Ni5AgIn9 (P31m)

The starting structure is that of Ni2In3 (P-3m1), with 1/6 of the Ni replaced by Ag in one ordered arrangement.

Method
Our DFT code relaxed the cell in r2SCAN, with our DFT code's soft PAW datasets, plane waves to 500 eV, Gaussian smearing of 0.1 eV. A copy was also relaxed with PBEsol (our DFT code), the machine-learned potential MACE-MPA-0 and the hybrid HSE06 (our DFT code).

Computing times, on virtual CPUs of a shared AMD EPYC server
Method | k-points | One run
r2SCAN (our DFT code) | 5×5×6 | 2.3 min on 1 CPU
r2SCAN (VASP) | 5×5×6 | not given
PBEsol (our DFT code) | 5×5×6 | 97 s on 1 CPU
SCAN+rVV10 (VASP) | 5×5×6 | not given
r2SCAN+rVV10 (our DFT code) | 5×5×6 | 89 s on 1 CPU
HSE06 (our DFT code) | 5×5×6 | 81 s on 12 CPUs
MACE-MPA-0 | n/a | under 1 s on 1 CPU
One run is the wall time to compute the 15-atom cell from scratch, at fixed geometry with those k-points, plus any analysis of its bands, orbitals and charges, which differs between methods.

The properties listed below are for a state with no moment on Ni. HSE06 tends to make a metal's bands too wide and its moments too large, so a GGA is often nearer to measurement. The density of states is a broadened average over interpolated bands, and can be 20% or more from the value at the Fermi level itself.

Properties
Property | r2SCAN | PBEsol | MACE-MPA-0 | HSE06
Formation energy (eV/atom) | −0.172 | −0.158 | −0.119 | −0.209
Bulk modulus (GPa) | n/a | 105 | 83 | n/a
Density of states within 0.4 eV of E_F (states/eV per atom) | 0.29 | 0.30 | n/a | 0.23
Shear modulus (GPa) | n/a | 50 | 37 | n/a

Stability
At 0 K, PBEsol finds no imaginary vibration at the zone centre.

Structure
The crystal is trigonal (P31m). Its primitive cell in POSCAR format:
Ni5AgIn9
1.0
7.6698 0 0
-3.8349 6.6422 0
0 0 5.3863
Ni Ag In
5 1 9
Direct
0.6726 0 0.1402
0.3333 0.6667 0.855
0.3274 0.3274 0.1402
0 0.6726 0.1402
0.6667 0.3333 0.855
0 0 0.8482
0.6517 0 0.642
0.3333 0.6667 0.3491
0.3438 0 0.0154
0.3483 0.3483 0.642
0 0 0.351
0 0.3438 0.0154
0 0.6517 0.642
0.6667 0.3333 0.3491
0.6562 0.6562 0.0154